Crystal record: LiYTe2 (R3m)

This crystal was derived from LiInTe2 (R3m; itself made from CdS by substitution) by replacing In by Y.

PBE: plane-wave DFT (our DFT code), gave the structure
HSE06: hybrid DFT (VASP), at the PBE geometry
PET-OMat-S: machine-learned potential, relaxed for itself
r2SCAN: meta-GGA DFT (our DFT code), relaxed for itself

Computing times, on virtual CPUs of a shared Intel Xeon (Granite Rapids) server
Method | k-points | One run
PBE (our DFT code) | 7×7×7 | 54 s on 1 CPU
r2SCAN (our DFT code) | 7×7×7 | 33 s on 1 CPU
HSE06 (VASP) | 4×4×4 | not given
PET-OMat-S | n/a | under 1 s on 1 CPU
One run is the wall time to compute the 4-atom cell from scratch, at fixed geometry with those k-points, plus any analysis of its bands, orbitals and charges, which differs between methods.

Spin-orbit coupling is left out of the properties listed below, though the crystal holds Te. In PBE, the conduction edge lies off the points of symmetry and was only roughly located, which at times puts the electron mass 10% or more off.

The crystal is trigonal (R3m). Its primitive cell in POSCAR format:
LiYTe2
1.0
4.786 0 0
-2.393 -4.1448 0
0 2.7632 -7.5686
Li Y Te
1 1 2
Direct
0.9873 0.9746 0.9619
0.508 0.016 0.524
0.1222 0.2445 0.3667
0.6325 0.2649 0.8974

Li has 4 Te at 2.81 to 3.06 Å; Y has 4 Te at 2.83 to 3.01 Å.

Property | Method and value
Band gap (eV) | PBE gives 1.54, HSE06 gives 2.25, r2SCAN gives 1.79
Formation energy (eV/atom) | PBE gives −1.052, PET-OMat-S gives −1.061, r2SCAN gives −1.255
Volume per atom (Å³) | PBE gives 37.53, PET-OMat-S gives 37.61, r2SCAN gives 37.35
Bulk modulus (GPa) | PBE gives 18, PET-OMat-S gives 19
Harmonic-mean electron mass (m_e) | PBE gives 2.278, r2SCAN gives 2.178
Harmonic-mean hole mass (m_e) | PBE gives 1.06, r2SCAN gives 1.06
Long-wavelength refractive index | PBE gives 2.31
Shear modulus (GPa) | PBE gives 4, PET-OMat-S gives 4
Debye temperature from elasticity (K) | PBE gives 100, PET-OMat-S gives 104

In PBE the gap is indirect; the valence edge is mainly Te p; the conduction edge is mainly Y d.

At 0 K, PBE finds a vibration that is very soft or unstable, though PBE in the program VASP finds no imaginary vibration at the zone centre.